Relaxed structures: Pb2ZrTiO6

In Pb2ZrTiO6, every Ti atom was replaced by Nb, Ru, Sn or Hf. Each began in the structure of Pb2ZrTiO6, and the atoms and the lattice relaxed within its symmetry.

Pb2ZrNbO6 (Pmm2), relaxed in PBE (VASP):
{"group": "Pmm2", "cell": {"a": 4.161, "b": 5.856, "c": 5.899}, "sites": [["Nb", "1c", 0.5, 0, 0.5146], ["O", "1a", 0, 0, 0.5282], ["O", "1b", 0, 0.5, 0.0485], ["O", "2h", 0.5, 0.2326, 0.7889], ["O", "2h", 0.5, 0.2594, 0.3019], ["Pb", "1a", 0, 0, 0.9591], ["Pb", "1b", 0, 0.5, 0.4667], ["Zr", "1d", 0.5, 0.5, 0.0153]]}

Pb2ZrRuO6 (Pmm2), spin-polarized, unstable to distortion according to a learned potential, relaxed in PBE (VASP):
{"group": "Pmm2", "cell": {"a": 4.104, "b": 5.754, "c": 5.848}, "sites": [["O", "1a", 0, 0, 0.5461], ["O", "1b", 0, 0.5, 0.0501], ["O", "2h", 0.5, 0.2383, 0.7776], ["O", "2h", 0.5, 0.2509, 0.2918], ["Pb", "1a", 0, 0, 0.9661], ["Pb", "1b", 0, 0.5, 0.4737], ["Ru", "1c", 0.5, 0, 0.5221], ["Zr", "1d", 0.5, 0.5, 0.0171]]}

Pb2ZrSnO6 (Pmm2), unstable to distortion according to a learned potential, relaxed in PBE (VASP):
{"group": "Pmm2", "cell": {"a": 4.177, "b": 5.864, "c": 5.978}, "sites": [["O", "1a", 0, 0, 0.5587], ["O", "1b", 0, 0.5, 0.0496], ["O", "2h", 0.5, 0.2357, 0.7892], ["O", "2h", 0.5, 0.2632, 0.2932], ["Pb", "1a", 0, 0, 0.958], ["Pb", "1b", 0, 0.5, 0.4549], ["Sn", "1c", 0.5, 0, 0.5165], ["Zr", "1d", 0.5, 0.5, 0.0116]]}

Pb2ZrHfO6 (Pmm2), unstable to distortion according to a learned potential, relaxed in PBE (VASP):
{"group": "Pmm2", "cell": {"a": 4.156, "b": 5.897, "c": 6.031}, "sites": [["Hf", "1c", 0.5, 0, 0.5115], ["O", "1a", 0, 0, 0.5537], ["O", "1b", 0, 0.5, 0.0556], ["O", "2h", 0.5, 0.2352, 0.793], ["O", "2h", 0.5, 0.2623, 0.2959], ["Pb", "1a", 0, 0, 0.9526], ["Pb", "1b", 0, 0.5, 0.4528], ["Zr", "1d", 0.5, 0.5, 0.0098]]}

Pb2ZrHfO6 (Pmm2), held on the lattice of Pb2ZrTiO6, relaxed in PBE (VASP):
{"group": "Pmm2", "cell": {"a": 4.066, "b": 5.776, "c": 5.943}, "sites": [["Hf", "1c", 0.5, 0, 0.51], ["O", "1a", 0, 0, 0.5539], ["O", "1b", 0, 0.5, 0.0572], ["O", "2h", 0.5, 0.2347, 0.7888], ["O", "2h", 0.5, 0.263, 0.2914], ["Pb", "1a", 0, 0, 0.962], ["Pb", "1b", 0, 0.5, 0.462], ["Zr", "1d", 0.5, 0.5, 0.0085]]}
